LiNiTiO4 (C2/c)

The starting structure is Materials Project mp-1290806.

Method
VASP relaxed the atoms and the lattice in PBE+U, with PBE PAW potentials (Li_sv, O, Ti_pv, Ni_pv), a 520 eV cutoff, Gaussian smearing of 0.05 eV, U = 6.2 eV on Ni d and 5×5×5 k-points along the computed cell's own vectors. r2SCAN was run once at that geometry, with no U, from the same starting spins. The spins are collinear and spin–orbit coupling is left out, so no moment has an orbital part. An atom's moment is the part within a sphere round it, so the atoms' moments needn't add up to the cell's. In a test, such moments on V to Ni lay typically 0.2 to 0.4 μB from measured ordered moments. In a test, a search of spin orders like the one below ended with antiparallel spins for three in four known antiferromagnets, and with parallel ones for seven in eight ferromagnets.

Computing times, on virtual CPUs of a shared server
Method | k-points | Work | Runs | Total CPU time
PBE+U (VASP) | 5×5×5 | 1 cell of 14 atoms, relaxed | 12 | 7.7 h
r2SCAN (VASP) | 5×5×5 | 1 cell of 14 atoms, fixed geometry | 1 | 26 min
A total includes any relaxation, mostly from another method's geometry, and further runs for band edges, spin states, other properties or references, whose cells and meshes can differ.

The PBE+U formation energy is against the pure elements, each relaxed by the same method but with no U on Ni. It includes the fitted corrections of Wang et al. (2021) that the Materials Project uses: −0.687 eV for each O and −2.541 eV for each Ni. In a test on known compounds, such values lay typically 0.05 eV per atom from measured enthalpies, and over 0.18 in one case of ten. It doesn't show whether the crystal is stable against other compounds.

Results
Property | Method and value
Net spin moment of the 14-atom cell | PBE+U gives 2.00 μB, r2SCAN gives 2.00 μB
Formation energy | PBE+U gives −2.360 eV/atom
Volume | PBE+U gives 10.34 Å³ per atom

In PBE+U the state given has parallel spins, and a gap at the computed k-points. Its spins started with sizes of 0.6 μB on Ti and 1 μB on Ni. The crystal was first relaxed from a start with parallel spins, and two other patterns of signs were then tried at that geometry. The first state is the one given. The nearest other had antiparallel spins that cancel, and lay within 1 meV per atom of Ni of it, above or below. So small a difference leaves the true order open. The relaxation kept the symmetry of the atoms and their starting spins. Any distortions of under 0.02 Å were then averaged out.

Structure
The crystal is monoclinic, C2/c (No. 15), with a = 8.256 Å, b = 8.081 Å, c = 5.983 Å, β = 133.5°. These and the sites are of the conventional cell, and the computed one has 14 atoms.

Element | Site | Position | Spin moment in PBE+U (μB) | Spin moment in r2SCAN (μB)
Li | 4e | 0, 0.1203, 3/4 | 0.00 | 0.00
O | 8f | 0.2779, 0.0108, 0.5354 | −0.06 | −0.02
O | 8f | 0.0132, 0.2613, 0.4922 | −0.04 | 0.05
Ti | 4b | 0, 1/2, 0 | 0.05 | 0.03
Ni | 4d | 1/4, 3/4, 0 | 1.20 | 0.89